Relaxed structures: Sb2SSeTe

Biaxial strain was applied to Sb2SSeTe in the (0001) plane. Positive strain is tensile. The atoms and the rest of the lattice relaxed, so that the only stress is the imposed one.

Sb2SSeTe (R3m), -0.75% biaxial strain in the (0001) plane, relaxed in PBE+D3(BJ) (VASP):
{"group": "R3m", "cell": {"a": 4.027, "c": 28.46}, "sites": [["S", "3a", 0, 0, 0.0025], ["Sb", "3a", 0, 0, 0.3947], ["Sb", "3a", 0, 0, 0.6083], ["Se", "3a", 0, 0, 0.783], ["Te", "3a", 0, 0, 0.2114]]}

Sb2SSeTe (R3m), -1.5% biaxial strain in the (0001) plane, relaxed in PBE+D3(BJ) (VASP):
{"group": "R3m", "cell": {"a": 3.997, "c": 28.684}, "sites": [["S", "3a", 0, 0, 0.9975], ["Sb", "3a", 0, 0, 0.3917], ["Sb", "3a", 0, 0, 0.6053], ["Se", "3a", 0, 0, 0.217], ["Te", "3a", 0, 0, 0.7885]]}

Sb2SSeTe (R3m), -2.25% biaxial strain in the (0001) plane, relaxed in PBE+D3(BJ) (VASP):
{"group": "R3m", "cell": {"a": 3.967, "c": 28.907}, "sites": [["S", "3a", 0, 0, 0.9975], ["Sb", "3a", 0, 0, 0.3917], ["Sb", "3a", 0, 0, 0.6053], ["Se", "3a", 0, 0, 0.2169], ["Te", "3a", 0, 0, 0.7885]]}

Sb2SSeTe (R3m), -2.25% biaxial strain in the (0001) plane, other dimensions held, relaxed in PBE+D3(BJ) (VASP):
{"group": "R3m", "cell": {"a": 3.967, "c": 28.24}, "sites": [["S", "3a", 0, 0, 0.9974], ["Sb", "3a", 0, 0, 0.3924], ["Sb", "3a", 0, 0, 0.6047], ["Se", "3a", 0, 0, 0.2153], ["Te", "3a", 0, 0, 0.7903]]}
